Relaxed structures: RhCuAl4

In RhCuAl4 at 2.5 GPa, every Rh atom was replaced by Co, Ru, Ag or Pt. Each began in the structure of RhCuAl4, and the atoms and the lattice relaxed at 2.5 GPa within its symmetry.

RhCuAl4 (P4/mmm), at 2.5 GPa, relaxed in PBEsol (GPAW):
{"group": "P4/mmm", "cell": {"a": 4.208, "c": 5.443}, "sites": [["Al", "4i", 0, 0.5, 0.2506], ["Cu", "1b", 0, 0, 0.5], ["Rh", "1a", 0, 0, 0]]}

RhCuAl4 (P4/mmm), at 2.5 GPa, relaxed in PW91 (VASP):
{"group": "P4/mmm", "cell": {"a": 4.251, "c": 5.466}, "sites": [["Al", "4i", 0, 0.5, 0.2504], ["Cu", "1b", 0, 0, 0.5], ["Rh", "1a", 0, 0, 0]]}

RhCuAl4 (P4/mmm), at 2.5 GPa, relaxed in TPSS (VASP):
{"group": "P4/mmm", "cell": {"a": 4.216, "c": 5.448}, "sites": [["Al", "4i", 0, 0.5, 0.251], ["Cu", "1b", 0, 0, 0.5], ["Rh", "1a", 0, 0, 0]]}

CoCuAl4 (P4/mmm), at 2.5 GPa, relaxed in PBEsol (GPAW):
{"group": "P4/mmm", "cell": {"a": 4.102, "c": 5.336}, "sites": [["Al", "4i", 0, 0.5, 0.2414], ["Co", "1a", 0, 0, 0], ["Cu", "1b", 0, 0, 0.5]]}

RuCuAl4 (P4/mmm), at 2.5 GPa, relaxed in PBEsol (GPAW):
{"group": "P4/mmm", "cell": {"a": 4.235, "c": 5.38}, "sites": [["Al", "4i", 0, 0.5, 0.247], ["Cu", "1b", 0, 0, 0.5], ["Ru", "1a", 0, 0, 0]]}

AgCuAl4 (P4/mmm), at 2.5 GPa, relaxed in PBEsol (GPAW):
{"group": "P4/mmm", "cell": {"a": 4.092, "c": 6.055}, "sites": [["Ag", "1a", 0, 0, 0], ["Al", "4i", 0, 0.5, 0.2688], ["Cu", "1b", 0, 0, 0.5]]}

PtCuAl4 (P4/mmm), at 2.5 GPa, relaxed in PBEsol (GPAW):
{"group": "P4/mmm", "cell": {"a": 4.156, "c": 5.694}, "sites": [["Al", "4i", 0, 0.5, 0.256], ["Cu", "1b", 0, 0, 0.5], ["Pt", "1a", 0, 0, 0]]}

PtCuAl4 (P4/mmm), at 2.5 GPa, relaxed in PW91 (VASP):
{"group": "P4/mmm", "cell": {"a": 4.18, "c": 5.764}, "sites": [["Al", "4i", 0, 0.5, 0.2562], ["Cu", "1b", 0, 0, 0.5], ["Pt", "1a", 0, 0, 0]]}

PtCuAl4 (P4/mmm), at 2.5 GPa, relaxed in TPSS (VASP):
{"group": "P4/mmm", "cell": {"a": 4.165, "c": 5.699}, "sites": [["Al", "4i", 0, 0.5, 0.2566], ["Cu", "1b", 0, 0, 0.5], ["Pt", "1a", 0, 0, 0]]}
